Relaxed structures: SnGe3Si2N8

One point defect at a time was put into SnGe3Si2N8: N vacancy (site 4 of 8); N vacancy (site 5 of 8); Si interstitial. The perfect cell has 28 atoms. Its lattice was held, and the atoms relaxed.

SnGe3Si2N8 (Pm), relaxed in LDA (GPAW):
{"group": "Pm", "cell": {"a": 7.869, "b": 3.061, "c": 8.031, "beta": 119.2}, "sites": [["Ge", "1a", 0.1616, 0, 0.7509], ["Ge", "1a", 0.2415, 0, 0.4251], ["Ge", "1b", 0.7594, 0.5, 0.5887], ["N", "1a", 0.2647, 0, 0.0053], ["N", "1a", 0.3535, 0, 0.6873], ["N", "1a", 0.7054, 0, 0.6852], ["N", "1a", 0.9685, 0, 0.2892], ["N", "1b", 0.0201, 0.5, 0.6616], ["N", "1b", 0.329, 0.5, 0.3702], ["N", "1b", 0.6743, 0.5, 0.9762], ["N", "1b", 0.6836, 0.5, 0.3308], ["Si", "1a", 0.6035, 0, 0.8371], ["Si", "1b", 0.8359, 0.5, 0.2302], ["Sn", "1b", 0.3989, 0.5, 0.1623]]}

A neutral N vacancy (site 4 of 8) in SnGe3Si2N8 (Pm), 28-atom cell, spin-polarized, relaxed in LDA (GPAW):
27
Lattice="0 -6.123 0 8.0461 0 -0.0937 3.9424 3.0615 6.8098" pbc="T T T"
N 5.566 -3.049 0.079
N 5.566 -0.012 0.079
Ge 5.435 -4.592 1.115
Sn 2.292 -1.531 1.099
Ge 5.458 -1.531 1.14
Sn 2.245 -4.592 1.665
N 1.231 -2.969 1.962
N 1.231 -0.092 1.962
N 6.84 -4.592 2.296
N 3.99 -1.531 2.254
N 4.09 -4.592 2.366
N 6.773 -1.531 2.395
Ge 7.712 -3.051 2.742
Ge 7.712 -0.01 2.742
Si 4.153 -1.531 4.018
Si 4.214 1.531 4.083
N 8.097 -3.095 4.534
N 8.097 0.034 4.534
N 4.967 -3.053 4.559
N 4.967 -0.008 4.559
N 10.573 -1.531 4.686
N 10.582 1.531 4.657
Si 9.733 -3.062 5.145
Si 9.733 0 5.145
Ge 6.563 -3.054 5.587
Ge 6.563 -0.008 5.587
N 6.698 -1.531 6.544

A neutral N vacancy (site 5 of 8) in SnGe3Si2N8 (Pm), 28-atom cell, relaxed in LDA (GPAW):
27
Lattice="0 -6.123 0 8.0461 0 -0.0937 3.9424 3.0615 6.8098" pbc="T T T"
N 5.598 -3.066 0.075
N 5.598 0.004 0.075
Ge 5.378 -4.592 1.126
Ge 5.402 -1.531 1.095
Sn 2.207 -4.592 1.567
Sn 2.239 -1.531 1.606
N 1.039 -3.054 1.73
N 1.039 -0.007 1.73
N 3.995 -4.592 2.409
N 6.714 -4.592 2.4
N 4.056 -1.531 2.373
N 6.717 -1.531 2.389
Ge 7.651 -3.061 2.718
Ge 7.651 -0.001 2.718
Si 4.243 -1.531 4.106
Si 4.218 1.531 4.127
N 8.178 -3.055 4.46
N 8.178 -0.006 4.46
N 5.007 -3.068 4.62
N 5.007 0.007 4.62
N 10.626 -1.531 4.654
Si 9.788 -3.027 5.135
Si 9.788 -0.035 5.135
Ge 6.662 -3.065 5.52
Ge 6.662 0.004 5.52
N 6.806 -1.531 6.495
N 6.785 1.531 6.504

A neutral Si interstitial in SnGe3Si2N8 (Pm), 28-atom cell, relaxed in LDA (GPAW):
29
Lattice="0 -6.123 0 8.0461 0 -0.0937 3.9424 3.0615 6.8098" pbc="T T T"
Si 0.826 -4.592 0.078
N 5.477 -3.089 0.115
N 5.477 0.027 0.115
N 0.6 -3.158 0.974
N 0.6 0.097 0.974
Ge 5.306 -1.531 1.142
Ge 5.376 -4.592 1.212
Sn 1.954 -1.531 1.512
N 3.945 -1.531 2.352
N 6.68 -1.531 2.419
Sn 2.099 -4.592 2.531
N 4.083 -4.592 2.501
N 6.702 -4.592 2.518
Ge 7.725 -3.046 2.56
Ge 7.725 -0.016 2.56
Si 4.303 -1.531 4.026
Si 4.392 1.531 4.205
N 8.29 -3.025 4.381
N 8.29 -0.037 4.381
N 5.083 -3.029 4.643
N 5.083 -0.033 4.643
N 10.745 1.531 4.848
N 10.768 -1.531 4.859
Si 9.83 -3.039 5.224
Si 9.83 -0.023 5.224
Ge 6.79 -3.071 5.474
Ge 6.79 0.01 5.474
N 6.502 -1.531 6.492
N 6.839 1.531 6.473
